Triclinic La8O4Se3S5 from first principles

This crystal was derived from La2OSe2 (P21/c) by replacing 62.5% of the Se by S in an ordered pattern.

How was it computed?
We optimised the atoms and lattice with plane-wave PBEsol in VASP. We then ran the hybrid HSE06 (VASP) on the result.

Computing times, on virtual CPUs of a shared server
Method | k-points | One run
PBEsol (VASP) | 2×3×3 | 5.7 min on 8 CPUs
r2SCAN+rVV10 (VASP) | 2×3×3 | 17 min on 16 CPUs
HSE06 (VASP) | 1×2×2 | 7.2 min on 8 CPUs
One run is the wall time to compute the 20-atom cell from scratch, at fixed geometry with those k-points, plus any analysis of its bands, orbitals and charges, which differs between methods.

The formation energy's elemental references include the S8 molecule.

Where are the atoms?
Triclinic, P1 (No. 1), with a = 7.181 Å, b = 7.304 Å, c = 8.726 Å, α = 90.1°, β = 98.0°, γ = 90.4°
O (0.151, 0.586, 0.615), (0.648, 0.911, 0.617), (0.348, 0.086, 0.387), (0.851, 0.410, 0.383)
S (0.475, 0.774, 0.923), (0.049, 0.155, 0.669), (0.551, 0.346, 0.668), (0.949, 0.849, 0.334), (0.028, 0.275, 0.076)
Se (0.977, 0.730, 0.916), (0.448, 0.650, 0.328), (0.527, 0.228, 0.081)
La (0.251, 0.443, 0.856), (0.747, 0.060, 0.855), (0.307, 0.871, 0.588), (0.809, 0.628, 0.580), (0.185, 0.363, 0.419), (0.688, 0.127, 0.420), (0.249, 0.947, 0.142), (0.761, 0.560, 0.143)

What does the calculation predict?
Property | PBEsol | HSE06
Band gap (eV) | 2.09 | 3.09
Formation energy (eV/atom) | −2.683 | n/a
Volume per atom (Å³) | 22.66 | n/a

In PBEsol the gap is indirect; the valence edge is mainly S p and Se p.

What is known of its stability?
At 0 K, the machine-learned potential MACE-MPA-0 finds no imaginary vibration at the zone centre. Its PBEsol energy of mixing from La2OSe2 and La2OS2 in the P21/c structure is +10 meV/atom.